Relaxed structures: Ta4C3

In Ta4C3, every C atom was replaced by B, Si or Ge. Each began in the structure of Ta4C3, and the atoms and the lattice relaxed within its symmetry.

Ta4Si3 (R3m), unstable to distortion according to a learned potential, relaxed in PBE (VASP):
{"group": "R3m", "cell": {"a": 3.537, "c": 33.863}, "sites": [["Si", "3a", 0, 0, 0.0084], ["Si", "3a", 0, 0, 0.4913], ["Si", "3a", 0, 0, 0.916], ["Ta", "3a", 0, 0, 0.2027], ["Ta", "3a", 0, 0, 0.387], ["Ta", "3a", 0, 0, 0.6288], ["Ta", "3a", 0, 0, 0.7808]]}

Ta4Ge3 (R3m), unstable to distortion according to a learned potential, relaxed in PBE (VASP):
{"group": "R3m", "cell": {"a": 2.97, "c": 47.77}, "sites": [["Ge", "3a", 0, 0, 0.0098], ["Ge", "3a", 0, 0, 0.4898], ["Ge", "3a", 0, 0, 0.9168], ["Ta", "3a", 0, 0, 0.2033], ["Ta", "3a", 0, 0, 0.3898], ["Ta", "3a", 0, 0, 0.6298], ["Ta", "3a", 0, 0, 0.7758]]}

Ta4B3 (R3m), held on the lattice of Ta4C3, relaxed in PBE (VASP):
{"group": "R3m", "cell": {"a": 3.131, "c": 30.763}, "sites": [["B", "3a", 0, 0, 0.0037], ["B", "3a", 0, 0, 0.4964], ["B", "3a", 0, 0, 0.9165], ["Ta", "3a", 0, 0, 0.2072], ["Ta", "3a", 0, 0, 0.3771], ["Ta", "3a", 0, 0, 0.6255], ["Ta", "3a", 0, 0, 0.7887]]}
